Relaxed structures: HfZr2TaN4

Biaxial strain was applied to HfZr2TaN4 in the (0001) plane. Positive strain is tensile. The atoms and the rest of the lattice relaxed, so that the only stress is the imposed one.

HfZr2TaN4 (P3m1), -0.5% biaxial strain in the (0001) plane, relaxed in PBE (VASP):
{"group": "P3m1", "cell": {"a": 3.105, "c": 22.134}, "sites": [["Hf", "1b", "1/3", "2/3", 0.313], ["Hf", "1b", "1/3", "2/3", 0.5616], ["N", "1a", 0, 0, 0.1252], ["N", "1a", 0, 0, 0.2519], ["N", "1a", 0, 0, 0.3748], ["N", "1a", 0, 0, 0.5018], ["N", "1a", 0, 0, 0.6266], ["N", "1a", 0, 0, 0.746], ["N", "1a", 0, 0, 0.8775], ["N", "1a", 0, 0, 0.9964], ["Ta", "1c", "2/3", "1/3", 0.6868], ["Ta", "1c", "2/3", "1/3", 0.9371], ["Zr", "1b", "1/3", "2/3", 0.0633], ["Zr", "1b", "1/3", "2/3", 0.812], ["Zr", "1c", "2/3", "1/3", 0.1881], ["Zr", "1c", "2/3", "1/3", 0.438]]}

HfZr2TaN4 (P3m1), -1% biaxial strain in the (0001) plane, relaxed in PBE (VASP):
{"group": "P3m1", "cell": {"a": 3.089, "c": 22.198}, "sites": [["Hf", "1b", "1/3", "2/3", 0.313], ["Hf", "1b", "1/3", "2/3", 0.5616], ["N", "1a", 0, 0, 0.1252], ["N", "1a", 0, 0, 0.2519], ["N", "1a", 0, 0, 0.3747], ["N", "1a", 0, 0, 0.5018], ["N", "1a", 0, 0, 0.6266], ["N", "1a", 0, 0, 0.746], ["N", "1a", 0, 0, 0.8775], ["N", "1a", 0, 0, 0.9964], ["Ta", "1c", "2/3", "1/3", 0.6868], ["Ta", "1c", "2/3", "1/3", 0.937], ["Zr", "1b", "1/3", "2/3", 0.0633], ["Zr", "1b", "1/3", "2/3", 0.812], ["Zr", "1c", "2/3", "1/3", 0.1882], ["Zr", "1c", "2/3", "1/3", 0.4379]]}

HfZr2TaN4 (P3m1), -1.5% biaxial strain in the (0001) plane, relaxed in PBE (VASP):
{"group": "P3m1", "cell": {"a": 3.073, "c": 22.261}, "sites": [["Hf", "1b", "1/3", "2/3", 0.313], ["Hf", "1b", "1/3", "2/3", 0.5616], ["N", "1a", 0, 0, 0.1252], ["N", "1a", 0, 0, 0.252], ["N", "1a", 0, 0, 0.3747], ["N", "1a", 0, 0, 0.5018], ["N", "1a", 0, 0, 0.6266], ["N", "1a", 0, 0, 0.746], ["N", "1a", 0, 0, 0.8775], ["N", "1a", 0, 0, 0.9963], ["Ta", "1c", "2/3", "1/3", 0.6868], ["Ta", "1c", "2/3", "1/3", 0.937], ["Zr", "1b", "1/3", "2/3", 0.0633], ["Zr", "1b", "1/3", "2/3", 0.8119], ["Zr", "1c", "2/3", "1/3", 0.1882], ["Zr", "1c", "2/3", "1/3", 0.4379]]}

HfZr2TaN4 (P3m1), -1.5% biaxial strain in the (0001) plane, other dimensions held, relaxed in PBE (VASP):
{"group": "P3m1", "cell": {"a": 3.073, "c": 22.072}, "sites": [["Hf", "1b", "1/3", "2/3", 0.313], ["Hf", "1b", "1/3", "2/3", 0.5616], ["N", "1a", 0, 0, 0.1252], ["N", "1a", 0, 0, 0.2519], ["N", "1a", 0, 0, 0.3748], ["N", "1a", 0, 0, 0.5017], ["N", "1a", 0, 0, 0.6266], ["N", "1a", 0, 0, 0.7461], ["N", "1a", 0, 0, 0.8774], ["N", "1a", 0, 0, 0.9964], ["Ta", "1c", "2/3", "1/3", 0.6868], ["Ta", "1c", "2/3", "1/3", 0.937], ["Zr", "1b", "1/3", "2/3", 0.0632], ["Zr", "1b", "1/3", "2/3", 0.812], ["Zr", "1c", "2/3", "1/3", 0.1881], ["Zr", "1c", "2/3", "1/3", 0.4379]]}
